Relaxed structures: Ga5N2P3

In Ga5N2P3, every P atom was replaced by As or Sb. Each began in the structure of Ga5N2P3, and the atoms and the lattice relaxed within its symmetry.

Ga5N2P3 (Imm2), relaxed in r2SCAN (our DFT code):
{"group": "Imm2", "cell": {"a": 3.586, "b": 18.201, "c": 4.986}, "sites": [["Ga", "2a", 0, 0, 0.0335], ["Ga", "4d", 0, 0.2133, 0.9574], ["Ga", "4d", 0, 0.3841, 0.0361], ["N", "4d", 0, 0.2911, 0.2403], ["P", "2b", 0, 0.5, 0.2513], ["P", "4d", 0, 0.1121, 0.2488]]}

Ga5N2P3 (Imm2), relaxed in SOGGA (VASP):
{"group": "Imm2", "cell": {"a": 3.559, "b": 18.142, "c": 4.952}, "sites": [["Ga", "2b", 0, 0.5, 0.9637], ["Ga", "4d", 0, 0.116, 0.9619], ["Ga", "4d", 0, 0.2863, 0.045], ["N", "4d", 0, 0.2092, 0.759], ["P", "2a", 0, 0, 0.75], ["P", "4d", 0, 0.3875, 0.7523]]}

Ga5N2As3 (Imm2), relaxed in SOGGA (VASP):
{"group": "Imm2", "cell": {"a": 3.634, "b": 18.813, "c": 5.026}, "sites": [["As", "2b", 0, 0.5, 0.2436], ["As", "4d", 0, 0.1147, 0.2449], ["Ga", "2a", 0, 0, 0.0454], ["Ga", "4d", 0, 0.2166, 0.9469], ["Ga", "4d", 0, 0.3796, 0.0494], ["N", "4d", 0, 0.2883, 0.2395]]}

Ga5N2As3 (Imm2), relaxed in HSE06 (our DFT code):
{"group": "Imm2", "cell": {"a": 3.677, "b": 18.816, "c": 5.073}, "sites": [["As", "2a", 0, 0, 0.7523], ["As", "4d", 0, 0.3858, 0.7525], ["Ga", "2b", 0, 0.5, 0.9599], ["Ga", "4d", 0, 0.1199, 0.9548], ["Ga", "4d", 0, 0.2839, 0.0496], ["N", "4d", 0, 0.2109, 0.762]]}

Ga5N2Sb3 (Imm2), unstable to distortion according to a learned potential, relaxed in PBEsol (our DFT code):
{"group": "Imm2", "cell": {"a": 3.217, "b": 22.717, "c": 5.079}, "sites": [["Ga", "2b", 0, 0.5, 0.8484], ["Ga", "4d", 0, 0.1281, 0.8572], ["Ga", "4d", 0, 0.2735, 0.0717], ["N", "4d", 0, 0.218, 0.7853], ["Sb", "2a", 0, 0, 0.8372], ["Sb", "4d", 0, 0.379, 0.8179]]}

Ga5N2Sb3 (Imm2), unstable to distortion according to a learned potential, relaxed in SOGGA (VASP):
{"group": "Imm2", "cell": {"a": 3.195, "b": 22.624, "c": 5.053}, "sites": [["Ga", "2b", 0, 0.5, 0.8451], ["Ga", "4d", 0, 0.1275, 0.8538], ["Ga", "4d", 0, 0.2732, 0.0737], ["N", "4d", 0, 0.2177, 0.7872], ["Sb", "2a", 0, 0, 0.8371], ["Sb", "4d", 0, 0.3792, 0.8192]]}

Ga5N2Sb3 (Imm2), unstable to distortion according to a learned potential, relaxed in HSE06 (our DFT code):
{"group": "Imm2", "cell": {"a": 3.241, "b": 22.683, "c": 5.117}, "sites": [["Ga", "2a", 0, 0, 0.1483], ["Ga", "4d", 0, 0.2265, 0.9276], ["Ga", "4d", 0, 0.371, 0.1387], ["N", "4d", 0, 0.2813, 0.2165], ["Sb", "2b", 0, 0.5, 0.1657], ["Sb", "4d", 0, 0.1211, 0.1853]]}

Ga5N2As3 (Imm2), held on the lattice of Ga5N2P3, relaxed in r2SCAN (our DFT code):
{"group": "Imm2", "cell": {"a": 3.586, "b": 18.202, "c": 4.986}, "sites": [["As", "2a", 0, 0, 0.7512], ["As", "4d", 0, 0.385, 0.7533], ["Ga", "2b", 0, 0.5, 0.9551], ["Ga", "4d", 0, 0.1189, 0.9538], ["Ga", "4d", 0, 0.2838, 0.0552], ["N", "4d", 0, 0.2113, 0.7595]]}

Ga5N2As3 (Imm2), held on the lattice of Ga5N2P3, relaxed in PBEsol (our DFT code):
{"group": "Imm2", "cell": {"a": 3.574, "b": 18.19, "c": 4.974}, "sites": [["As", "2a", 0, 0, 0.7526], ["As", "4d", 0, 0.3843, 0.7546], ["Ga", "2b", 0, 0.5, 0.9511], ["Ga", "4d", 0, 0.1193, 0.9512], ["Ga", "4d", 0, 0.2832, 0.0586], ["N", "4d", 0, 0.212, 0.7588]]}

Ga5N2As3 (Imm2), held on the lattice of Ga5N2P3, relaxed in SOGGA (VASP):
{"group": "Imm2", "cell": {"a": 3.559, "b": 18.142, "c": 4.952}, "sites": [["As", "2a", 0, 0, 0.7529], ["As", "4d", 0, 0.3839, 0.7554], ["Ga", "2b", 0, 0.5, 0.9482], ["Ga", "4d", 0, 0.1195, 0.9495], ["Ga", "4d", 0, 0.2828, 0.0607], ["N", "4d", 0, 0.2124, 0.7587]]}

Ga5N2As3 (Imm2), held on the lattice of Ga5N2P3, relaxed in HSE06 (our DFT code):
{"group": "Imm2", "cell": {"a": 3.583, "b": 18.237, "c": 4.991}, "sites": [["As", "2a", 0, 0, 0.7509], ["As", "4d", 0, 0.3846, 0.7537], ["Ga", "2b", 0, 0.5, 0.9536], ["Ga", "4d", 0, 0.119, 0.9527], ["Ga", "4d", 0, 0.2834, 0.0563], ["N", "4d", 0, 0.2115, 0.76]]}
